TaVMo2 (Cmmm)

TaVMo2 was built from TaWMo2 (Cmmm) by replacing W by V.

Structure relaxed by r2SCAN in a DFT program. Relaxed separately: the hybrid HSE06.

Computing times, on virtual CPUs of a shared Intel Xeon server
Method | k-points | One run
r2SCAN | 15×15×4 | 3 min on 1 CPU
r2SCAN+D3(BJ)-ATM | 15×15×4 | 95 s on 1 CPU
HISS | 12×12×3 | 3.2 min on 2 CPUs
HSE06 | 12×12×3 | 2.3 min on 2 CPUs
One run is the wall time to compute the 4-atom cell from scratch, at fixed geometry with those k-points, plus any analysis of its bands, orbitals and charges, which differs between methods.

The plasma energy is the unscreened one, from the bands' slopes on the Fermi surface, which was sampled on a fine grid of its own, and not on the k-mesh. It is not the plasmon's energy, which is shifted by transitions between bands. Among metals that have been measured, Drude fits to optical data mostly come within 10% of such values for simple and noble metals. They are up to about 40% lower for transition metals and their compounds, and lower still for strongly correlated ones. The mean over directions is a root mean square. Spin-orbit coupling can matter with Ta: in tests on metals with 5d elements, it lowered the plasma energy by 5% typically and 17% at most. The resistivity is only the part that phonons cause in a perfect, ordered crystal, by the Boltzmann equation with harmonic phonons and no thermal expansion. In tests, half of 74 compounds measured 1.1 to 2 times r2SCAN's value, or 1.2 to 2.1 times PBEsol's, in part from their defects. A quarter measured more, carbides often several times as much, and a few about a third less than was computed. Spin-orbit coupling is left out, and can matter with Ta: in tests with Ta, W, Re, Ir and Pt, leaving it out put the resistivity 4 to 36% low. The mean over directions is the inverse of the mean conductivity, and is near a polycrystal's value. HSE06 tends to make a metal's bands too wide and its moments too large, so a GGA is often nearer to measurement.

data_TaVMo2
_symmetry_space_group_name_H-M 'Cmmm'
_symmetry_Int_Tables_number 65
_cell_length_a 3.151
_cell_length_b 4.56
_cell_length_c 8.657
_cell_angle_alpha 90
_cell_angle_beta 90
_cell_angle_gamma 90
loop_
_atom_site_label
_atom_site_fract_x
_atom_site_fract_y
_atom_site_fract_z
Mo1 0 0.5 0.2639
Ta1 0 0 0
V1 0 0 0.5

Method | Formation energy (eV/atom) | Volume per atom (Å³) | Resistivity from phonons at 300 K (mean over directions), in μΩ cm | Drude plasma energy (mean over directions), in eV
r2SCAN | −0.092 | 15.55 | 8.7 | 7.17
HSE06 | −0.100 | 15.41 | n/a | n/a

It has no band gap in r2SCAN, and the states at the Fermi level are mainly V d and Mo d. It has none in HISS or HSE06 either.

At 0 K, r2SCAN finds no imaginary vibration in a supercell of 200 atoms.